Relaxed structures: SnGe2SeTe2

Films of SnGe2SeTe2 with (11-20) faces were cut to different thicknesses. Each has the bulk's composition, and bare surfaces. The in-plane lattice was held at the bulk's, and all atoms relaxed.

The (11-20) surface of SnGe2SeTe2 (P3m1), 4.2 Å film, relaxed in PBEsol (GPAW):
12
Lattice="10.429 0 0 0 7.2223 0 0 0 15.085" pbc="T T F"
Te 5.181 3.624 6.417
Te 8.67 6.115 6.38
Sn 3.419 6.096 6.588
Se 1.57 1.369 6.779
Ge 0.013 3.58 6.842
Ge 7 1.186 6.95
Ge 7 4.797 8.135
Ge 0.013 7.191 8.243
Se 1.57 4.98 8.305
Sn 3.419 2.485 8.497
Te 5.181 0.013 8.668
Te 8.67 2.504 8.705

The (11-20) surface of SnGe2SeTe2 (P3m1), 8.3 Å film, relaxed in PBEsol (GPAW):
24
Lattice="10.429 0 0 0 7.2223 0 0 0 19.2549" pbc="T T F"
Te 5.319 3.572 6.362
Te 8.796 6.011 6.434
Se 1.619 1.16 6.585
Sn 3.201 6.148 6.658
Ge 6.927 1.363 6.796
Ge 10.383 3.781 6.852
Ge 6.951 4.883 8.19
Ge 10.403 0.105 8.285
Sn 3.307 2.495 8.324
Se 1.625 4.821 8.537
Te 8.731 2.401 8.637
Te 5.305 7.201 8.56
Te 8.731 6.012 10.618
Se 1.625 1.21 10.718
Te 5.305 3.59 10.695
Sn 3.307 6.106 10.931
Ge 10.403 3.716 10.969
Ge 6.951 1.272 11.065
Ge 10.383 0.17 12.403
Ge 6.927 4.975 12.459
Sn 3.201 2.537 12.597
Se 1.619 4.771 12.669
Te 8.796 2.399 12.821
Te 5.319 7.183 12.892
